Relaxed structures: KTlCdSiS4

In KTlCdSiS4, a fraction x of the Tl atoms was replaced by Rb. Every composition used one cell of 16 atoms with 2 of these sites, and the atoms and the lattice relaxed.

K2RbTlCd2Si2S8 (P222), unstable to distortion according to a learned potential, relaxed in PBEsol (VASP):
{"group": "P222", "cell": {"a": 6.492, "b": 7.647, "c": 7.723}, "sites": [["Cd", "1d", 0, 0, 0.5], ["Cd", "1e", 0.5, 0.5, 0], ["K", "1a", 0, 0, 0], ["K", "1h", 0.5, 0.5, 0.5], ["Rb", "1b", 0.5, 0, 0], ["S", "4u", 0.2038, 0.3437, 0.1569], ["S", "4u", 0.2945, 0.1592, 0.6534], ["Si", "1c", 0, 0.5, 0], ["Si", "1f", 0.5, 0, 0.5], ["Tl", "1g", 0, 0.5, 0.5]]}

K2RbTlCd2Si2S8 (P222), unstable to distortion according to a learned potential, relaxed in r2SCAN (VASP):
{"group": "P222", "cell": {"a": 6.548, "b": 7.747, "c": 7.845}, "sites": [["Cd", "1d", 0, 0, 0.5], ["Cd", "1e", 0.5, 0.5, 0], ["K", "1a", 0, 0, 0], ["K", "1h", 0.5, 0.5, 0.5], ["Rb", "1b", 0.5, 0, 0], ["S", "4u", 0.2017, 0.3456, 0.1536], ["S", "4u", 0.297, 0.1565, 0.6511], ["Si", "1c", 0, 0.5, 0], ["Si", "1f", 0.5, 0, 0.5], ["Tl", "1g", 0, 0.5, 0.5]]}

KRbCdSiS4 (I222), relaxed in HSE06 (VASP):
{"group": "I222", "cell": {"a": 6.566, "b": 7.832, "c": 8.012}, "sites": [["Cd", "2c", 0, 0, 0.5], ["K", "2a", 0, 0, 0], ["Rb", "2b", 0, 0.5, 0.5], ["S", "8k", 0.202, 0.3463, 0.1478], ["Si", "2d", 0, 0.5, 0]]}

KRbCdSiS4 (I222), relaxed in PBEsol (VASP):
{"group": "I222", "cell": {"a": 6.502, "b": 7.682, "c": 7.833}, "sites": [["Cd", "2c", 0, 0, 0.5], ["K", "2a", 0, 0, 0], ["Rb", "2b", 0, 0.5, 0.5], ["S", "8k", 0.2047, 0.3423, 0.152], ["Si", "2d", 0, 0.5, 0]]}

KRbCdSiS4 (I222), relaxed in r2SCAN (VASP):
{"group": "I222", "cell": {"a": 6.552, "b": 7.774, "c": 7.94}, "sites": [["Cd", "2c", 0, 0, 0.5], ["K", "2a", 0, 0, 0], ["Rb", "2b", 0, 0.5, 0.5], ["S", "8k", 0.2025, 0.3444, 0.1497], ["Si", "2d", 0, 0.5, 0]]}
